Relaxed structures: HfTiS2Se2

In a sheet of HfTiS2Se2, one S atom in 12 was replaced by P or Cl. All runs used one cell of 36 atoms, in which the atoms and the in-plane lattice relaxed.

A sheet of HfTiS2Se2, relaxed in r2SCAN:
36
Lattice="10.8252 6.2501 0 -10.8252 6.2501 0 0 0 16.1738" pbc="T T F"
Se -9.021 7.222 6.53
Se -5.413 7.222 6.53
Se -1.804 7.222 6.53
Se 1.804 7.222 6.53
Se 5.413 7.222 6.53
Se 9.021 7.222 6.53
S -7.217 4.234 6.698
S -3.608 4.234 6.698
S 0 4.234 6.698
S 3.608 4.234 6.698
S 7.217 4.234 6.698
S 0 10.484 6.698
Ti 0 0 8.087
Hf -5.413 3.125 8.087
Hf -1.804 3.125 8.087
Hf 1.804 3.125 8.087
Hf 5.413 3.125 8.087
Ti -7.217 6.25 8.087
Ti -3.608 6.25 8.087
Ti 0 6.25 8.087
Ti 3.608 6.25 8.087
Ti 7.217 6.25 8.087
Hf -1.804 9.375 8.087
Hf 1.804 9.375 8.087
S 0 2.016 9.476
S -7.217 8.266 9.476
S -3.608 8.266 9.476
S 0 8.266 9.476
S 3.608 8.266 9.476
S 7.217 8.266 9.476
Se -9.021 5.278 9.644
Se -5.413 5.278 9.644
Se -1.804 5.278 9.644
Se 1.804 5.278 9.644
Se 5.413 5.278 9.644
Se 9.021 5.278 9.644

A sheet of HfTiS2Se2, relaxed in PBEsol:
36
Lattice="10.592 6.1401 0 -10.592 6.1401 0 0 0 16.1738" pbc="T T F"
Se -8.827 7.096 6.508
Se -5.296 7.096 6.508
Se -1.765 7.096 6.508
Se 1.765 7.096 6.508
Se 5.296 7.096 6.508
Se 8.827 7.096 6.508
S -7.061 4.167 6.674
S -3.531 4.167 6.674
S 0 4.167 6.674
S 3.531 4.167 6.674
S 7.061 4.167 6.674
S 0 10.307 6.674
Ti 0 0 8.087
Hf -5.296 3.07 8.087
Hf -1.765 3.07 8.087
Hf 1.765 3.07 8.087
Hf 5.296 3.07 8.087
Ti -7.061 6.14 8.087
Ti -3.531 6.14 8.087
Ti 0 6.14 8.087
Ti 3.531 6.14 8.087
Ti 7.061 6.14 8.087
Hf -1.765 9.21 8.087
Hf 1.765 9.21 8.087
S 0 1.974 9.499
S -7.061 8.114 9.499
S -3.531 8.114 9.499
S 0 8.114 9.499
S 3.531 8.114 9.499
S 7.061 8.114 9.499
Se -8.827 5.184 9.666
Se -5.296 5.184 9.666
Se -1.765 5.184 9.666
Se 1.765 5.184 9.666
Se 5.296 5.184 9.666
Se 8.827 5.184 9.666

P substituting for S in a sheet of HfTiS2Se2, 1 in 12, relaxed in r2SCAN:
36
Lattice="10.7876 6.2315 0 -10.7876 6.2315 0 0 0 16.1738" pbc="T T F"
Se -8.995 7.192 6.522
Se -5.405 7.207 6.526
Se -1.824 7.211 6.513
Se 1.824 7.211 6.513
Se 5.405 7.207 6.526
Se 8.995 7.192 6.522
P 0 4.243 6.613
S -7.199 4.224 6.709
S -3.606 4.232 6.687
S 3.606 4.232 6.687
S 7.199 4.224 6.709
S 0 10.445 6.707
Ti 0 6.146 8.021
Ti 0 0.003 8.092
Hf -5.391 3.119 8.092
Hf -1.777 3.135 8.07
Hf 1.777 3.135 8.07
Hf 5.391 3.119 8.092
Ti -7.202 6.235 8.096
Ti -3.592 6.229 8.082
Ti 3.592 6.229 8.082
Ti 7.202 6.235 8.096
Hf -1.782 9.325 8.116
Hf 1.782 9.325 8.116
S 0 1.999 9.481
S -7.196 8.247 9.483
S -3.605 8.24 9.492
S 0 8.241 9.499
S 3.605 8.24 9.492
S 7.196 8.247 9.483
Se -8.989 5.268 9.662
Se -5.397 5.266 9.658
Se -1.812 5.267 9.651
Se 1.812 5.267 9.651
Se 5.397 5.266 9.658
Se 8.989 5.268 9.662

P substituting for S in a sheet of HfTiS2Se2, 1 in 12, relaxed in PBEsol:
36
Lattice="10.5828 6.118 0 -10.5828 6.118 0 0 0 16.1738" pbc="T T F"
Se -8.828 7.062 6.505
Se -5.304 7.073 6.509
Se -1.789 7.071 6.494
Se 1.789 7.071 6.494
Se 5.304 7.073 6.509
Se 8.828 7.062 6.505
P 0 4.173 6.599
S -7.062 4.151 6.683
S -3.531 4.16 6.665
S 3.531 4.16 6.665
S 7.062 4.151 6.683
S 0 10.258 6.684
Ti 0 6.052 8.035
Ti 0 0.002 8.092
Hf -5.284 3.064 8.089
Hf -1.744 3.078 8.078
Hf 1.744 3.078 8.078
Hf 5.284 3.064 8.089
Ti -7.073 6.121 8.095
Ti -3.532 6.118 8.084
Ti 3.532 6.118 8.084
Ti 7.073 6.121 8.095
Hf -1.753 9.152 8.106
Hf 1.753 9.152 8.106
S 0 1.954 9.507
S -7.062 8.093 9.506
S -3.539 8.087 9.511
S 0 8.076 9.516
S 3.539 8.087 9.511
S 7.062 8.093 9.506
Se -8.818 5.168 9.677
Se -5.297 5.173 9.673
Se -1.779 5.178 9.671
Se 1.779 5.178 9.671
Se 5.297 5.173 9.673
Se 8.818 5.168 9.677

Cl substituting for S in a sheet of HfTiS2Se2, 1 in 12, relaxed in r2SCAN:
36
Lattice="10.8194 6.2573 0 -10.8194 6.2573 0 0 0 16.1738" pbc="T T F"
Se -5.386 7.226 6.514
Se -1.763 7.232 6.549
Se 1.763 7.232 6.549
Se 5.386 7.226 6.514
Se -9.006 7.252 6.527
Se 9.006 7.252 6.527
S -7.204 4.235 6.654
S -3.582 4.22 6.705
Cl 0 4.187 6.675
S 3.582 4.22 6.705
S 7.204 4.235 6.654
S 0 10.509 6.677
Ti 0 0.002 8.074
Ti -7.168 6.232 8.059
Ti -3.579 6.248 8.1
Ti 3.579 6.248 8.1
Ti 7.168 6.232 8.059
Hf -5.393 9.374 8.066
Hf -1.826 9.434 8.061
Hf 1.826 9.434 8.061
Hf 5.393 9.374 8.066
Hf -1.887 3.056 8.151
Hf 1.887 3.056 8.151
Ti 0 6.436 8.201
S 0 2.033 9.47
S -7.181 8.262 9.5
S -3.6 8.288 9.467
S 0 8.339 9.515
S 3.6 8.288 9.467
S 7.181 8.262 9.5
Se -9.011 5.282 9.634
Se -5.408 5.272 9.637
Se -1.779 5.264 9.636
Se 1.779 5.264 9.636
Se 5.408 5.272 9.637
Se 9.011 5.282 9.634

Cl substituting for S in a sheet of HfTiS2Se2, 1 in 12, relaxed in PBEsol:
36
Lattice="10.6156 6.142 0 -10.6156 6.142 0 0 0 16.1738" pbc="T T F"
Se -8.835 7.117 6.512
Se -5.283 7.087 6.494
Se -1.733 7.096 6.526
Se 1.733 7.096 6.526
Se 5.283 7.087 6.494
Se 8.835 7.117 6.512
S -7.07 4.162 6.633
S 7.07 4.162 6.633
S -3.515 4.149 6.684
Cl 0 4.126 6.671
S 3.515 4.149 6.684
S 0 10.326 6.655
Ti 0 -0.001 8.077
Ti -7.034 6.121 8.059
Ti -3.512 6.128 8.1
Ti 3.512 6.128 8.1
Ti 7.034 6.121 8.059
Hf -5.287 9.199 8.064
Hf 5.287 9.199 8.064
Hf -1.787 9.258 8.063
Hf 1.787 9.258 8.063
Hf -1.847 3.004 8.153
Hf 1.847 3.004 8.153
Ti 0 6.301 8.181
S 0 1.992 9.497
S -7.041 8.101 9.519
S -3.53 8.131 9.489
S 3.53 8.131 9.489
S 7.041 8.101 9.519
S 0 8.178 9.527
Se -8.841 5.191 9.653
Se -5.305 5.177 9.654
Se -1.747 5.174 9.657
Se 1.747 5.174 9.657
Se 5.305 5.177 9.654
Se 8.841 5.191 9.653
